Relaxed structures: Cd4HgSeTe4

The amount of In in Cd4HgSeTe4 was varied, by putting it in place of one Cd atom in cells of 30 and 10 atoms. In each cell the atoms and the lattice relaxed.

In substituting for Cd in Cd4HgSeTe4 (I-4), 8.33% In, relaxed in r2SCAN:
30
Lattice="0.0013 -10.2718 -0.0011 -10.2897 0.0013 -0.0182 -5.1615 -5.1362 -9.7633" pbc="T T T"
Cd -6.16 -7.103 -8.258
Cd -14.461 -13.447 -8.247
Cd -8.284 -11.258 -8.057
In -12.262 -9.311 -8.051
Hg -10.282 -5.097 -8.105
Te -6.179 -12.378 -6.523
Se -10.252 -10.288 -6.489
Te -4.161 -8.176 -6.508
Te -8.198 -6.171 -6.507
Te -12.408 -4.089 -6.512
Cd -11.271 -12.267 -4.965
Cd -9.291 -8.285 -4.963
Hg -5.169 -10.309 -4.858
Cd -3.187 -6.107 -4.792
Cd -7.126 -4.16 -4.799
Te -11.362 -7.252 -3.308
Se -5.155 -5.126 -3.259
Te -9.243 -3.041 -3.272
Te -3.048 -11.311 -3.249
Te -7.238 -9.221 -3.242
Cd -6.102 -7.107 -1.727
Hg -10.343 -5.141 -1.704
Cd -4.163 -3.165 -1.733
Cd -8.333 -0.968 -1.557
Cd -1.985 -9.296 -1.536
Te -8.226 -6.184 -0.054
Se -0.007 -10.268 -0.007
Te -4.094 -8.162 -0.013
Te -2.105 -4.093 -0.008
Te -6.177 -2.048 -0.025

In substituting for Cd in Cd4HgSeTe4 (I-4), 8.33% In, relaxed in PBEsol:
30
Lattice="0.0005 -10.173 0.0003 -10.1846 0.0005 -0.0163 -5.1075 -5.0859 -9.6619" pbc="T T T"
Cd -14.316 -13.319 -8.152
Cd -6.096 -7.036 -8.171
Cd -8.204 -11.149 -7.974
In -12.144 -9.215 -7.973
Hg -10.179 -5.054 -8.021
Te -6.12 -12.257 -6.452
Se -10.15 -10.187 -6.419
Te -4.124 -8.092 -6.429
Te -8.113 -6.112 -6.438
Te -12.279 -4.052 -6.442
Cd -11.161 -12.148 -4.911
Cd -9.197 -8.202 -4.908
Hg -5.113 -10.21 -4.809
Cd -7.052 -4.121 -4.75
Cd -3.145 -6.047 -4.739
Te -11.239 -7.177 -3.262
Te -3.018 -11.199 -3.212
Te -7.163 -9.135 -3.209
Se -5.101 -5.078 -3.225
Te -9.149 -3.013 -3.239
Cd -6.036 -7.043 -1.709
Hg -10.229 -5.083 -1.676
Cd -4.117 -3.136 -1.716
Cd -1.965 -9.204 -1.519
Cd -8.25 -0.959 -1.543
Te -8.144 -6.138 -0.056
Se -0.008 -10.17 -0.004
Te -4.054 -8.089 -0.008
Te -2.083 -4.056 -0.008
Te -6.109 -2.021 -0.034

In substituting for Cd in Cd4HgSeTe4 (I-4), 25% In, relaxed in r2SCAN:
10
Lattice="-0.1091 -0.0245 -6.5765 5.2658 5.1282 3.3935 5.1604 -5.1313 -3.2213" pbc="T T T"
Cd 6.136 -3.185 -8.185
Te 4.015 -2.113 -6.586
Se -0.03 -0.007 -6.519
Hg 5.071 -0.08 -4.862
Te 7.222 -1.027 -3.229
Te 3.042 1.075 -3.216
Cd 4.208 3.138 -1.638
Cd 1.99 -0.981 -1.549
In 8.42 0.9 -1.37
Te 6.216 2.125 0.116

In substituting for Cd in Cd4HgSeTe4 (I-4), 25% In, relaxed in PBEsol:
10
Lattice="-0.064 0.0054 -6.5014 5.167 5.0952 3.297 5.1168 -5.1091 -3.1959" pbc="T T T"
Cd 6.087 -3.155 -8.125
Te 4.032 -2.053 -6.517
Se -0.01 -0.003 -6.457
Hg 5.059 -0.016 -4.821
Te 7.155 -1.057 -3.222
Te 3.01 1.061 -3.205
Cd 4.151 3.128 -1.67
Cd 1.979 -0.967 -1.537
In 8.315 0.93 -1.443
Te 6.132 2.1 0.069
